Cs2HgSnTe4 (I-42m)

This crystal was modelled from Rb2HgSnTe4 (I-42m) by replacing Rb by Cs.

Method
VASP relaxed the cell in PBEsol, with PBE PAW potentials (Sn_d, Te, Cs_sv, Hg), a 450 eV cutoff, Gaussian smearing of 0.02 eV. That geometry also served for the hybrid HSE06@PBE (GPAW). A copy was also relaxed with the machine-learned potential PET-OMAD-S.

Computing times, on virtual CPUs of a shared Intel Xeon server
Method | k-points | One run
PBEsol (VASP) | 4×4×4 | not given
mBJ (VASP) | 4×4×4 | not given
HSE06@PBE (GPAW) | 2×2×2 | 83 s on 2 CPUs
PET-OMAD-S | n/a | under 1 s on 1 CPU
One run is the wall time to compute the 8-atom cell from scratch, at fixed geometry with those k-points, plus any analysis of its bands, orbitals and charges, which differs between methods.

Spin-orbit coupling is left out of the properties listed below, though the crystal holds Hg and Te. The thermal expansion is from quasi-harmonic theory to first order, for the perfect crystal. Against 85 measured crystals, PBEsol's mean coefficient was typically 8% off in insulators and 12% in metals, mostly too low, and one time in ten a quarter off or more. The phonons were computed in supercells, with k-meshes of their own. The learned potential's expansion is only a rough guide: typically 10% off PBEsol's, and at times a third or more.

Properties
Property | Method and value
Band gap (eV) | PBEsol gives 0.55, HSE06@PBE gives 1.25
Formation energy (eV/atom) | PBEsol gives −0.574, PET-OMAD-S gives −0.582
Volume per atom (Å³) | PBEsol gives 38.07, PET-OMAD-S gives 37.73
Mean linear thermal expansion coefficient at 300 K (10⁻⁶/K) | PBEsol gives 27.9, PET-OMAD-S gives 38.9

In PBEsol the gap is indirect; the valence edge is mainly Te p; the conduction edge is mainly Te p and Sn s.

Stability
At 0 K, PBEsol finds no imaginary vibration at the zone centre.

Structure
The crystal is tetragonal (I-42m). Its primitive cell in POSCAR format:
Cs2HgSnTe4
1.0
-4.5079 4.5079 3.7465
4.5079 -4.5079 3.7465
4.5079 4.5079 -3.7465
Cs Sn Te Hg
2 1 4 1
Direct
0.5 0 0.5
0 0.5 0.5
0.5 0.5 0
0.9066 0.9066 0.3333
0.5733 0.5733 0.6667
0.4267 0.0934 0
0.0934 0.4267 0
0 0 0